Relaxed structures: Cd3ZnSSe3

Films of Cd3ZnSSe3 with (010) faces were cut to different thicknesses. Each has the bulk's composition, and bare surfaces. Indices refer to the conventional cell of the ordered crystal (Cm). The in-plane lattice was held at the bulk's, and all atoms relaxed.

Cd3ZnSSe3 (Cm), relaxed in PBEsol (GPAW):
{"group": "Cm", "cell": {"a": 15.477, "b": 4.143, "c": 7.221, "beta": 117.7}, "sites": [["Cd", "2a", 0.0016, 0.5, 0.8417], ["Cd", "2a", 0.2372, 0.5, 0.4016], ["Cd", "2a", 0.2539, 0, 0.9226], ["S", "2a", 0.0526, 0.5, 0.2334], ["Se", "2a", 0.0634, 0, 0.714], ["Se", "2a", 0.3112, 0, 0.6392], ["Se", "2a", 0.3244, 0.5, 0.164], ["Zn", "2a", 0.004, 0, 0.3318]]}

The (010) surface of Cd3ZnSSe3 (Cm), 4.2 Å film, relaxed in PBEsol (GPAW):
16
Lattice="13.7038 0.0007 0 -0.0148 7.2206 0 0 0 15.0756" pbc="T T F"
Se 11.321 1.169 5.937
Se 7.688 6.146 6.244
Se 4.46 1.151 6.459
S 0.988 5.979 6.646
Cd 10.142 6.355 6.991
Zn 6.729 0.897 7.167
Cd 13.551 0.873 7.167
Cd 3.279 6.316 7.481
Cd 10.138 2.706 7.595
Cd 6.691 4.483 7.909
Zn 13.574 4.508 7.909
Cd 3.298 2.744 8.084
S 7.848 2.369 8.43
Se 11.305 4.761 8.617
Se 0.843 2.536 8.831
Se 4.462 4.779 9.139

The (010) surface of Cd3ZnSSe3 (Cm), 6.2 Å film, relaxed in PBEsol (GPAW):
24
Lattice="13.7038 0.0007 0 -0.0148 7.2206 0 0 0 17.1513" pbc="T T F"
Se 11.112 1.451 6.224
Se 4.508 1.307 6.303
Se 7.662 5.911 6.331
S 0.83 5.905 6.557
Cd 13.495 0.872 6.91
Cd 3.206 6.403 6.872
Cd 10.106 6.407 6.872
Zn 6.704 0.743 7.032
S 7.71 2.177 8.576
Cd 3.605 2.286 8.576
Cd 10.344 2.348 8.576
Se 0.94 2.546 8.576
Cd 7.02 4.694 8.576
Se 4.362 4.798 8.576
Se 11.348 4.85 8.576
Zn 0.197 4.958 8.576
Zn 6.704 0.743 10.119
Cd 13.495 0.872 10.242
Cd 3.206 6.403 10.279
Cd 10.106 6.407 10.279
S 0.83 5.905 10.594
Se 4.508 1.307 10.849
Se 7.662 5.911 10.82
Se 11.112 1.451 10.927

The (010) surface of Cd3ZnSSe3 (Cm), 8.3 Å film, relaxed in PBEsol (GPAW):
32
Lattice="13.7038 0.0007 0 -0.0148 7.2206 0 0 0 19.2269" pbc="T T F"
Se 11.115 1.361 6.053
Se 4.493 1.268 6.285
Se 7.646 6.015 6.31
S 0.835 5.918 6.678
Cd 10.093 6.405 6.947
Cd 13.413 0.845 7.013
Zn 6.67 0.796 7.131
Cd 3.186 6.439 7.087
Cd 10.256 2.376 8.291
Cd 3.54 2.349 8.444
Cd 6.971 4.737 8.464
S 7.687 2.267 8.592
Se 0.907 2.505 8.612
Se 11.321 4.798 8.568
Zn 0.138 4.874 8.591
Se 4.342 4.818 8.744
Se 11.201 1.208 10.483
Zn 6.997 1.264 10.636
S 0.828 5.877 10.635
Se 7.751 6.116 10.615
Se 4.476 1.187 10.659
Cd 0.126 1.127 10.762
Cd 10.384 5.959 10.783
Cd 3.397 5.986 10.936
Cd 10.046 2.829 12.14
Zn 13.515 4.406 12.096
Cd 6.554 4.455 12.214
Cd 3.248 2.795 12.28
S 7.694 2.308 12.549
Se 0.802 2.404 12.917
Se 11.337 4.878 12.942
Se 4.256 4.971 13.174

The (010) surface of Cd3ZnSSe3 (Cm), 10.4 Å film, relaxed in PBEsol (GPAW):
40
Lattice="13.7038 0.0007 0 -0.0148 7.2206 0 0 0 21.3025" pbc="T T F"
Se 11.045 1.413 6.147
Se 4.52 1.31 6.269
Se 7.622 5.978 6.344
S 0.79 5.955 6.684
Cd 10.063 6.406 6.935
Cd 3.153 6.49 6.945
Cd 13.372 0.88 7.002
Zn 6.662 0.766 7.167
Cd 10.235 2.359 8.445
Cd 3.539 2.329 8.46
Cd 6.958 4.695 8.512
Se 4.328 4.806 8.523
Se 11.33 4.786 8.512
Se 0.908 2.559 8.551
Zn 0.132 4.923 8.633
S 7.666 2.224 8.672
Cd 0.121 1.191 10.651
Se 4.459 1.164 10.651
Zn 6.949 1.162 10.651
Se 11.179 1.249 10.651
S 0.81 5.945 10.651
Cd 3.372 5.956 10.651
Se 7.753 6.035 10.651
Cd 10.386 5.966 10.651
S 7.666 2.224 12.631
Zn 0.132 4.923 12.67
Cd 3.539 2.329 12.843
Se 0.908 2.559 12.751
Cd 6.958 4.695 12.791
Se 4.328 4.806 12.78
Se 11.33 4.786 12.791
Cd 10.235 2.359 12.858
Zn 6.662 0.766 14.136
Cd 13.372 0.88 14.3
Cd 10.063 6.406 14.367
Cd 3.153 6.49 14.357
S 0.79 5.955 14.619
Se 4.52 1.31 15.033
Se 7.622 5.978 14.959
Se 11.045 1.413 15.155
